Crystal record: Hf2TiAg (P4/mmm)

Hf2TiAg was modelled from Hf2NbAg (P4/mmm) by replacing Nb by Ti.

How was it computed?
r2SCAN: meta-GGA DFT (our DFT code), gave the structure
HSE06: hybrid DFT (our DFT code), relaxed for itself

Computing times, on virtual CPUs of a shared AMD EPYC server
Method | k-points | One run
r2SCAN (our DFT code) | 12×12×6 | 50 s on 1 CPU
r2SCAN-L (VASP) | 12×12×6 | not given
r2SCAN+rVV10 (VASP) | 12×12×6 | not given
HSE06 (our DFT code) | 10×10×5 | 37 s on 6 CPUs
HISS (our DFT code) | 10×10×5 | 37 s on 6 CPUs
PBEsol+DMFT (w2dynamics) | 18×18×6 | not given
One run is the wall time to compute the 4-atom cell from scratch, at fixed geometry with those k-points, plus any analysis of its bands, orbitals and charges, which differs between methods. DMFT's k-points and times are for primitive cells, which can have fewer atoms, and one run covers its bands and all the iterations of its loop.

The cell's proportions changed by 32% as it relaxed. The plasma energy is the unscreened one, from the bands' slopes on the Fermi surface, which was sampled on a fine grid of its own, and not on the k-mesh. It is not the plasmon's energy, which is shifted by transitions between bands. Among metals that have been measured, Drude fits to optical data mostly come within 10% of such values for simple and noble metals. They are up to about 40% lower for transition metals and their compounds, and lower still for strongly correlated ones. The mean over directions is a root mean square. Spin-orbit coupling can matter with Hf: in tests on metals with 5d elements, it lowered the plasma energy by 5% typically and 17% at most. The resistivity is only the part that phonons cause in a perfect, ordered crystal, by the Boltzmann equation with harmonic phonons and no thermal expansion. In tests, half of 74 compounds measured 1.1 to 2 times r2SCAN's value, or 1.2 to 2.1 times PBEsol's, in part from their defects. A quarter measured more, carbides often several times as much, and a few about a third less than was computed. Spin-orbit coupling is left out, and can matter with Hf: in tests with Ta, W, Re, Ir and Pt, leaving it out put the resistivity 4 to 36% low. The mean over directions is the inverse of the mean conductivity, and is near a polycrystal's value. HSE06 tends to make a metal's bands too wide and its moments too large, so a GGA is often nearer to measurement.

Where are the atoms?
The crystal is tetragonal (P4/mmm). Its primitive cell in POSCAR format:
Hf2TiAg
1.0
3.0963 0 0
0 3.0963 0
0 0 8.1486
Ti Ag Hf
1 1 2
Direct
0.5 0.5 0
0.5 0.5 0.5
0 0 0.2466
0 0 0.7534

What is known of its stability?
At 0 K, r2SCAN finds no imaginary vibration in a supercell of 128 atoms, though the machine-learned potential PET-MAD-S 1.6 finds it unstable, with imaginary vibration in a supercell of 64 atoms (down to 50i cm⁻¹).

What does the calculation predict?
Property | Method and value
Formation energy (eV/atom) | r2SCAN gives −0.021, HSE06 gives −0.005
Volume per atom (Å³) | r2SCAN gives 19.53, HSE06 gives 19.83
Resistivity from phonons at 300 K (mean over directions), in μΩ cm | r2SCAN gives 56.4
Drude plasma energy (mean over directions), in eV | r2SCAN gives 3.19

It has no band gap in r2SCAN, and the states at the Fermi level are mainly Hf d and Ti d. It has none in HSE06 or HISS either. Dynamical mean-field theory (PBEsol+DMFT in w2dynamics; U = 3.7 eV and J = 0.57 eV on Ti d) describes the paramagnet at 600 K. Such results depend on U and J. The paramagnet is a Fermi liquid. It has a mass enhancement of 1.0 and no large unscreened d moment.